Computed properties of Ge8SSe4Te3 (Pm)

The starting structure is that of GeSe (Pnma), with 3/8 of the Se replaced by Te and 1/8 of the Se replaced by S in one ordered arrangement.

We optimised the atoms and lattice with plane-wave rev-vdW-DF2 in VASP, keeping the symmetry. We then ran the hybrid HSE06@PBE (GPAW) and r2SCAN (VASP) on the result.

Computing times, on virtual CPUs of a shared server
Method | k-points | One run
rev-vdW-DF2 (VASP) | 3×7×3 | not given
r2SCAN (VASP) | 3×7×3 | not given
HSE06@PBE (GPAW) | 2×4×1 | 1.7 min on 4 CPUs
One run is the wall time to compute the 16-atom cell from scratch, at fixed geometry with those k-points, plus any analysis of its bands, orbitals and charges, which differs between methods.

The HSE06@PBE k-mesh misses a band edge, which was reached by a step of 0.44 eV along the rev-vdW-DF2 bands. Spin-orbit coupling is left out of the properties listed below, though the crystal holds Te. The formation energy's elemental references include the S8 molecule.

The crystal is monoclinic (Pm). Its primitive cell in POSCAR format:
Ge8SSe4Te3
1.0
0 0.0067 8.6436
-4.031 0 0
0 -11.4966 -0.0161
S Ge Se Te
1 8 4 3
Direct
0.0048 0.5 0.3404
0.0573 0.5 0.1333
0.4367 0 0.8677
0.2892 0 0.3706
0.2085 0.5 0.6299
0.565 0.5 0.1302
0.9568 0 0.8728
0.8244 0 0.3584
0.6815 0.5 0.6337
0.2387 0.5 0.853
0.2572 0 0.1482
0.763 0 0.1397
0.4847 0 0.6475
0.9837 0 0.6313
0.5143 0.5 0.3708
0.7341 0.5 0.8724

Property | rev-vdW-DF2 | HSE06@PBE | r2SCAN
Band gap (eV) | 0.41 | 0.85 | 0.53
Formation energy (eV/atom) | −0.181 | n/a | n/a
Volume per atom (Å³) | 25.04 | n/a | n/a
Harmonic-mean electron mass (m_e) | 0.245 | n/a | 0.271
Harmonic-mean hole mass (m_e) | 0.32 | n/a | 0.26

In rev-vdW-DF2 the gap is indirect; the valence edge is mainly Se p, Ge s and Te p; the conduction edge is mainly Ge p.